Crystal record: NbW2CrP2 (P4mm)

The starting structure is that of NbCrN (P4/nmm), with half of the Cr replaced by W and N replaced by P and half of the Nb replaced by W in one ordered arrangement.

Method
The DFT code relaxed the cell in PBE, with the DFT code's soft PAW datasets, plane waves to 420 eV, Gaussian smearing of 0.1 eV. That geometry also served for r2SCAN. A copy was also relaxed with the machine-learned potential PET-OMat-S.

Computing times, on virtual CPUs of a shared Intel Xeon (Granite Rapids) server
Method | k-points | One run
PBE | 11×11×4 | 50 s on 1 CPU
r2SCAN | 11×11×4 | 27 s on 1 CPU
PET-OMat-S | n/a | under 1 s on 1 CPU
One run is the wall time to compute the 6-atom cell from scratch, at fixed geometry with those k-points, plus any analysis of its bands, orbitals and charges, which differs between methods.

The density of states is a broadened average over interpolated bands, and can be 20% or more from the value at the Fermi level itself. The properties listed below are for a state with no moment on Cr. The formation energy's elemental references include orthorhombic P.

Structure
The crystal is tetragonal, P4mm (No. 99), with a = 3.182 Å, c = 8.660 Å. Its sites are P 1a (0, 0, 0.897), 1b (1/2, 1/2, 0.099); Cr 1a (0, 0, 0.579); Nb 1b (1/2, 1/2, 0.776); W 1b (1/2, 1/2, 0.426), 1a (0, 0, 0.224).

Properties
Property | Method and value
Formation energy (eV/atom) | PBE gives −0.271, PET-OMat-S gives −0.260
Volume per atom (Å³) | PBE gives 14.61, PET-OMat-S gives 14.53
Bulk modulus (GPa) | PBE gives 185, PET-OMat-S gives 201
Density of states at E_F (states/eV per atom) | PBE gives 0.54, r2SCAN gives 0.47
Shear modulus (GPa) | PBE gives 123, PET-OMat-S gives 121
Debye temperature from elasticity (K) | PBE gives 453, PET-OMat-S gives 450
Highest phonon at Γ (cm⁻¹) | PBE gives 360, PET-OMat-S gives 350

It has no band gap in PBE, and the states at the Fermi level are mainly W d and Cr d.

Stability
At 0 K, PBE finds no imaginary vibration at the zone centre.